Magnetic moments of Dy9Cr4P (P63/mmc)

The starting structure is that of Hf9W4P (P63/mmc), with Hf replaced by Dy, and W replaced by Cr.

VASP relaxed the atoms and the lattice in PBE, with PBE PAW potentials (P, Cr_pv, Dy_3), a 520 eV cutoff, Gaussian smearing of 0.1 eV and 4×4×3 k-points along the computed cell's own vectors. The spins are collinear and spin–orbit coupling is left out, so no moment has an orbital part. An atom's moment is the part within a sphere round it, so the atoms' moments needn't add up to the cell's. In a test, such moments on V to Ni lay typically 0.2 to 0.4 μB from measured ordered moments. In a test, a search of spin orders like the one below ended with antiparallel spins for three in four known antiferromagnets, and with parallel ones for seven in eight ferromagnets.

Computing times, on virtual CPUs of a shared Intel Xeon server
Method | k-points | Work | Runs | Total CPU time
PBE (VASP) | 4×4×3 | 1 cell of 28 atoms, relaxed | 5 | 7 h
A total includes any relaxation, mostly from another method's geometry, and further runs for band edges, spin states, other properties or references, whose cells and meshes can differ.

The 4f electrons of Dy are frozen in the core, as in Dy³⁺, so no computed moment includes theirs. By Hund's rules the free ion has 10 μB, from spin and orbit together, and a crystal's field can lower that. The PBE formation energy is against the pure elements, each relaxed by the same method, and has no fitted corrections. In a test on known compounds, such values lay typically 0.05 eV per atom from measured enthalpies, and over 0.18 in one case of ten. It doesn't show whether the crystal is stable against other compounds.

Property | Method and value
Net spin moment of the 28-atom cell, without the 4f electrons of Dy | PBE gives 6.03 μB
Formation energy | PBE gives 0.006 eV/atom
Volume | PBE gives 23.99 Å³ per atom

In PBE the state given has antiparallel spins that don't cancel, and no gap or one of under 0.1 eV. Its spins started with sizes of 3 μB on Cr. The crystal was first relaxed from a start with parallel spins, and one other pattern of signs was then tried at that geometry. The first state is the one given. The other had antiparallel spins that cancel, and lay 8 meV per atom of Cr above it. So small a difference leaves the true order open. The relaxation kept the symmetry of the atoms and their starting spins. Any distortions of under 0.02 Å were then averaged out.

The crystal is hexagonal (P63/mmc). Its 28-atom cell in fractional coordinates:
a, b, c = 9.006, 9.006, 9.563 Å; α, β, γ = 90°, 90°, 120°
P 0.3333 0.6667 0.25
P 0.6667 0.3333 0.75
Cr 0.9181 0.0819 0.25
Cr 0.9181 0.8361 0.25
Cr 0.1639 0.0819 0.25
Cr 0.0819 0.9181 0.75
Cr 0.0819 0.1639 0.75
Cr 0.8361 0.9181 0.75
Cr 0 0 0.5
Cr 0 0 0
Dy 0.1975 0.8025 0.4489
Dy 0.1975 0.395 0.4489
Dy 0.605 0.8025 0.4489
Dy 0.8025 0.1975 0.5511
Dy 0.8025 0.605 0.5511
Dy 0.395 0.1975 0.5511
Dy 0.8025 0.1975 0.9489
Dy 0.8025 0.605 0.9489
Dy 0.395 0.1975 0.9489
Dy 0.1975 0.8025 0.0511
Dy 0.1975 0.395 0.0511
Dy 0.605 0.8025 0.0511
Dy 0.5404 0.4596 0.25
Dy 0.5404 0.0808 0.25
Dy 0.9192 0.4596 0.25
Dy 0.4596 0.5404 0.75
Dy 0.4596 0.9192 0.75
Dy 0.0808 0.5404 0.75

Spin moments in μB, without the 4f electrons of Dy, in the same order of atoms:
PBE: 0.00 0.00 −0.23 −0.23 −0.23 −0.23 −0.23 −0.23 2.64 2.64 0.06 0.06 0.06 0.06 0.06 0.06 0.06 0.06 0.06 0.06 0.06 0.06 0.10 0.10 0.10 0.10 0.10 0.10